Relaxed structures: ScTiBiAlO6

Biaxial strain was applied to ScTiBiAlO6 in the (0001) plane. Positive strain is tensile. Indices refer to the conventional cell of the ordered crystal (R3). The atoms and the rest of the lattice relaxed, so that the only stress is the imposed one.

ScTiBiAlO6 (R3), -1.6% biaxial strain in the (0001) plane, spin-polarized, relaxed in PBEsol (VASP):
{"group": "R3", "cell": {"a": 5.305, "c": 14.045}, "sites": [["Al", "3a", 0, 0, 0.0227], ["Bi", "3a", 0, 0, 0.468], ["O", "9b", 0.0413, 0.6984, 0.9641], ["O", "9b", 0.1117, 0.3624, 0.7843], ["Sc", "3a", 0, 0, 0.6981], ["Ti", "3a", 0, 0, 0.223]]}

ScTiBiAlO6 (R3), -0.8% biaxial strain in the (0001) plane, spin-polarized, relaxed in PBEsol (VASP) (doubtful: the cells may differ in a second way, such as a distortion that only some of them made, so their differences needn't come from the stated change):
{"group": "R3", "cell": {"a": 5.348, "c": 13.862}, "sites": [["Al", "3a", 0, 0, 0.0222], ["Bi", "3a", 0, 0, 0.4693], ["O", "9b", 0.0367, 0.6964, 0.9627], ["O", "9b", 0.1086, 0.365, 0.7841], ["Sc", "3a", 0, 0, 0.6994], ["Ti", "3a", 0, 0, 0.2254]]}

ScTiBiAlO6 (R3), +0.8% biaxial strain in the (0001) plane, spin-polarized, relaxed in PBEsol (VASP):
{"group": "R3", "cell": {"a": 5.435, "c": 13.41}, "sites": [["Al", "3a", 0, 0, 0.0218], ["Bi", "3a", 0, 0, 0.4672], ["O", "9b", 0.0006, 0.6471, 0.6257], ["O", "9b", 0.1019, 0.3698, 0.7842], ["Sc", "3a", 0, 0, 0.7048], ["Ti", "3a", 0, 0, 0.2334]]}

ScTiBiAlO6 (R3), +1.6% biaxial strain in the (0001) plane, spin-polarized, relaxed in PBEsol (VASP):
{"group": "R3", "cell": {"a": 5.478, "c": 13.313}, "sites": [["Al", "3a", 0, 0, 0.9786], ["Bi", "3a", 0, 0, 0.5334], ["O", "9b", 0.0008, 0.6479, 0.3742], ["O", "9b", 0.0378, 0.4338, 0.5492], ["Sc", "3a", 0, 0, 0.2943], ["Ti", "3a", 0, 0, 0.7666]]}

ScTiBiAlO6 (R3), +1.6% biaxial strain in the (0001) plane, other dimensions held, spin-polarized, relaxed in PBEsol (VASP):
{"group": "R3", "cell": {"a": 5.478, "c": 13.511}, "sites": [["Al", "3a", 0, 0, 0.9775], ["Bi", "3a", 0, 0, 0.5332], ["O", "9b", 0.0016, 0.6463, 0.374], ["O", "9b", 0.037, 0.4345, 0.5499], ["Sc", "3a", 0, 0, 0.2948], ["Ti", "3a", 0, 0, 0.766]]}
